Relaxed structures: Ga2TeSe

One point defect at a time was put into a sheet of Ga2TeSe: Ga vacancy (site 2 of 6); Te vacancy (site 3 of 3). The perfect cell has 36 atoms. Its lattice was held, and the atoms relaxed.

A sheet of Ga2TeSe, relaxed in PBE (GPAW):
36
Lattice="2.0241 -11.7904 0 10.4535 7.8635 0 0 0 18.3457" pbc="T T F"
Te 6.139 -5.015 6.492
Te 5.464 -1.085 6.492
Te 4.79 2.845 6.492
Te 9.511 -2.413 7.315
Te 8.836 1.517 7.315
Te 8.162 5.447 7.315
Se 3.076 -7.564 7.635
Se 2.401 -3.634 7.635
Se 1.726 0.296 7.635
Ga 5.512 -7.146 7.991
Ga 4.837 -3.216 7.991
Ga 4.163 0.715 7.991
Ga 8.259 -4.651 8.086
Ga 7.584 -0.721 8.086
Ga 6.91 3.209 8.086
Ga 2.877 -9.621 9.121
Ga 2.202 -5.691 9.121
Ga 1.528 -1.761 9.121
Ga 10.941 -2.168 9.627
Ga 10.266 1.762 9.627
Ga 9.591 5.693 9.627
Ga 5.634 -7.125 10.446
Ga 4.959 -3.195 10.446
Ga 4.285 0.736 10.446
Ga 8.247 -4.653 10.549
Ga 7.572 -0.723 10.549
Ga 6.898 3.207 10.549
Se 10.652 -4.24 11.072
Se 9.977 -0.31 11.072
Se 9.302 3.62 11.072
Te 4.437 -9.353 11.333
Te 3.763 -5.423 11.333
Te 3.088 -1.493 11.333
Se 7.677 -6.774 11.819
Se 7.002 -2.844 11.819
Se 6.328 1.086 11.819

A neutral Ga vacancy (site 2 of 6) in a sheet of Ga2TeSe, 36-atom cell, relaxed in PBE (GPAW):
35
Lattice="2.0241 -11.7904 0 10.4535 7.8635 0 0 0 18.3457" pbc="T T F"
Te 5.506 -1.021 6.364
Te 4.85 2.799 6.364
Te 6.11 -5.02 6.547
Te 8.889 1.526 7.223
Te 9.592 -2.445 7.261
Te 8.228 5.504 7.261
Se 3.095 -7.638 7.692
Se 2.395 -3.558 7.692
Ga 7.605 -0.732 7.901
Ga 6.926 3.227 7.901
Ga 5.559 -7.324 7.957
Ga 4.823 -3.032 7.957
Ga 8.277 -4.648 8.054
Se 2.494 0.428 8.44
Ga 2.226 -5.687 9.094
Ga 2.896 -9.585 9.327
Ga 1.558 -1.788 9.327
Ga 10.926 -2.181 9.623
Ga 10.273 1.764 9.561
Ga 9.573 5.7 9.623
Ga 5.657 -7.175 10.425
Ga 4.964 -3.14 10.425
Ga 7.528 -0.77 10.35
Ga 6.84 3.237 10.35
Ga 8.249 -4.653 10.514
Ga 3.685 0.633 10.661
Se 9.908 -0.292 11.004
Se 9.243 3.58 11.004
Se 10.639 -4.242 11.078
Te 3.823 -5.413 11.265
Se 6.047 1.038 11.393
Te 4.291 -9.165 11.651
Te 3.013 -1.719 11.651
Se 7.71 -6.791 11.765
Se 7.028 -2.816 11.765

A neutral Te vacancy (site 3 of 3) in a sheet of Ga2TeSe, 36-atom cell, relaxed in PBE (GPAW):
35
Lattice="2.0241 -11.7904 0 10.4535 7.8635 0 0 0 18.3457" pbc="T T F"
Te 6.156 -5.012 6.45
Te 5.457 -1.028 6.5
Te 4.802 2.789 6.5
Te 9.381 -2.172 7.371
Te 8.12 5.176 7.371
Se 3.103 -7.569 7.592
Se 2.425 -3.62 7.592
Se 1.663 0.286 7.661
Ga 5.573 -7.155 7.955
Ga 8.299 -4.644 8.02
Ga 4.892 -3.186 7.955
Ga 4.094 0.703 8.003
Ga 7.523 -0.138 8.066
Ga 7.046 2.639 8.066
Ga 2.304 -5.673 9.017
Ga 2.847 -9.603 9.129
Ga 1.505 -1.787 9.129
Ga 10.9 -2.117 9.596
Ga 9.57 5.631 9.596
Ga 10.502 1.803 10.034
Ga 5.648 -7.14 10.408
Ga 4.967 -3.175 10.408
Ga 8.266 -4.65 10.485
Ga 7.493 -0.629 10.519
Ga 4.257 0.731 10.471
Ga 6.854 3.092 10.519
Se 10.667 -4.238 11.005
Se 9.945 -0.322 11.165
Se 9.268 3.62 11.165
Te 4.412 -9.334 11.331
Te 3.774 -5.421 11.284
Te 3.07 -1.52 11.331
Se 7.704 -6.778 11.742
Se 7.027 -2.831 11.742
Se 6.235 1.07 11.942
